Relaxed structures: GeSiC3

In GeSiC3, every Si atom was replaced by Sn or Pb. Each began in the structure of GeSiC3, and the atoms and the lattice relaxed within its symmetry.

GeSiC3 (R-3m), relaxed in rVV10 (our DFT code):
{"group": "R-3m", "cell": {"a": 3.101, "c": 38.336}, "sites": [["C", "6c", 0, 0, 0.1742], ["C", "6c", 0, 0, 0.2137], ["C", "6c", 0, 0, 0.3811], ["Ge", "6c", 0, 0, 0.4336], ["Si", "6c", 0, 0, 0.0313]]}

GeSiC3 (R-3m), relaxed in optB88-vdW (VASP):
{"group": "R-3m", "cell": {"a": 3.099, "c": 38.321}, "sites": [["C", "6c", 0, 0, 0.1741], ["C", "6c", 0, 0, 0.2136], ["C", "6c", 0, 0, 0.3809], ["Ge", "6c", 0, 0, 0.4335], ["Si", "6c", 0, 0, 0.0312]]}

GeSiC3 (R-3m), relaxed in SCAN+rVV10 (VASP):
{"group": "R-3m", "cell": {"a": 3.059, "c": 37.921}, "sites": [["C", "6c", 0, 0, 0.174], ["C", "6c", 0, 0, 0.2139], ["C", "6c", 0, 0, 0.3813], ["Ge", "6c", 0, 0, 0.4335], ["Si", "6c", 0, 0, 0.0313]]}

GeSiC3 (R-3m), relaxed in rev-vdW-DF2 (CP2K):
{"group": "R-3m", "cell": {"a": 3.083, "c": 38.226}, "sites": [["C", "6c", 0, 0, 0.1741], ["C", "6c", 0, 0, 0.2138], ["C", "6c", 0, 0, 0.3811], ["Ge", "6c", 0, 0, 0.4336], ["Si", "6c", 0, 0, 0.0312]]}

GeSnC3 (R-3m), unstable to distortion according to a learned potential, relaxed in rVV10 (our DFT code):
{"group": "R-3m", "cell": {"a": 3.338, "c": 40.839}, "sites": [["C", "6c", 0, 0, 0.1741], ["C", "6c", 0, 0, 0.2108], ["C", "6c", 0, 0, 0.3906], ["Ge", "6c", 0, 0, 0.439], ["Sn", "6c", 0, 0, 0.0355]]}

GeSnC3 (R-3m), unstable to distortion according to a learned potential, relaxed in optB88-vdW (VASP):
{"group": "R-3m", "cell": {"a": 3.333, "c": 40.803}, "sites": [["C", "6c", 0, 0, 0.174], ["C", "6c", 0, 0, 0.2107], ["C", "6c", 0, 0, 0.3905], ["Ge", "6c", 0, 0, 0.439], ["Sn", "6c", 0, 0, 0.0354]]}

GeSnC3 (R-3m), unstable to distortion according to a learned potential, relaxed in SCAN+rVV10 (VASP):
{"group": "R-3m", "cell": {"a": 3.283, "c": 40.316}, "sites": [["C", "6c", 0, 0, 0.1739], ["C", "6c", 0, 0, 0.211], ["C", "6c", 0, 0, 0.3906], ["Ge", "6c", 0, 0, 0.4389], ["Sn", "6c", 0, 0, 0.0353]]}

GePbC3 (R-3m), unstable to distortion according to a learned potential, relaxed in rVV10 (our DFT code):
{"group": "R-3m", "cell": {"a": 3.409, "c": 42.198}, "sites": [["C", "6c", 0, 0, 0.1742], ["C", "6c", 0, 0, 0.209], ["C", "6c", 0, 0, 0.3947], ["Ge", "6c", 0, 0, 0.4407], ["Pb", "6c", 0, 0, 0.0368]]}

GePbC3 (R-3m), unstable to distortion according to a learned potential, relaxed in optB88-vdW (VASP):
{"group": "R-3m", "cell": {"a": 3.404, "c": 42.29}, "sites": [["C", "6c", 0, 0, 0.1741], ["C", "6c", 0, 0, 0.2087], ["C", "6c", 0, 0, 0.3949], ["Ge", "6c", 0, 0, 0.4409], ["Pb", "6c", 0, 0, 0.0366]]}

GePbC3 (R-3m), unstable to distortion according to a learned potential, relaxed in SCAN+rVV10 (VASP):
{"group": "R-3m", "cell": {"a": 3.346, "c": 41.05}, "sites": [["C", "6c", 0, 0, 0.1738], ["C", "6c", 0, 0, 0.2101], ["C", "6c", 0, 0, 0.3932], ["Ge", "6c", 0, 0, 0.4402], ["Pb", "6c", 0, 0, 0.0358]]}

GePbC3 (R-3m), unstable to distortion according to a learned potential, relaxed in rev-vdW-DF2 (CP2K):
{"group": "R-3m", "cell": {"a": 3.389, "c": 41.54}, "sites": [["C", "6c", 0, 0, 0.1739], ["C", "6c", 0, 0, 0.2096], ["C", "6c", 0, 0, 0.3934], ["Ge", "6c", 0, 0, 0.4403], ["Pb", "6c", 0, 0, 0.0366]]}
